Relaxed structures: MgCd2Sn3O6

In MgCd2Sn3O6, every Mg atom was replaced by Cu or Zn. Each began in the structure of MgCd2Sn3O6, and the atoms and the lattice relaxed within its symmetry.

MgCd2Sn3O6 (P4mm), unstable to distortion according to a learned potential, relaxed in r2SCAN+rVV10 (VASP):
{"group": "P4mm", "cell": {"a": 3.969, "c": 12.65}, "sites": [["Cd", "1b", 0.5, 0.5, 0.2662], ["Cd", "1b", 0.5, 0.5, 0.6133], ["Mg", "1a", 0, 0, 0.694], ["O", "2c", 0, 0.5, 0.3434], ["O", "2c", 0, 0.5, 0.6865], ["O", "2c", 0, 0.5, 0.9906], ["Sn", "1a", 0, 0, 0.0711], ["Sn", "1a", 0, 0, 0.4207], ["Sn", "1b", 0.5, 0.5, 0.8938]]}

MgCd2Sn3O6 (P4mm), unstable to distortion according to a learned potential, relaxed in rev-vdW-DF2 (VASP):
{"group": "P4mm", "cell": {"a": 4.019, "c": 12.781}, "sites": [["Cd", "1b", 0.5, 0.5, 0.2682], ["Cd", "1b", 0.5, 0.5, 0.6145], ["Mg", "1a", 0, 0, 0.6937], ["O", "2c", 0, 0.5, 0.3422], ["O", "2c", 0, 0.5, 0.6849], ["O", "2c", 0, 0.5, 0.9905], ["Sn", "1a", 0, 0, 0.0719], ["Sn", "1a", 0, 0, 0.4204], ["Sn", "1b", 0.5, 0.5, 0.8962]]}

CuCd2Sn3O6 (P4mm), unstable to distortion according to a learned potential, relaxed in rev-vdW-DF2 (VASP):
{"group": "P4mm", "cell": {"a": 3.92, "c": 13.005}, "sites": [["Cd", "1b", 0.5, 0.5, 0.2628], ["Cd", "1b", 0.5, 0.5, 0.6075], ["Cu", "1a", 0, 0, 0.7082], ["O", "2c", 0, 0.5, 0.3434], ["O", "2c", 0, 0.5, 0.6892], ["O", "2c", 0, 0.5, 0.9876], ["Sn", "1a", 0, 0, 0.0686], ["Sn", "1a", 0, 0, 0.4218], ["Sn", "1b", 0.5, 0.5, 0.8906]]}
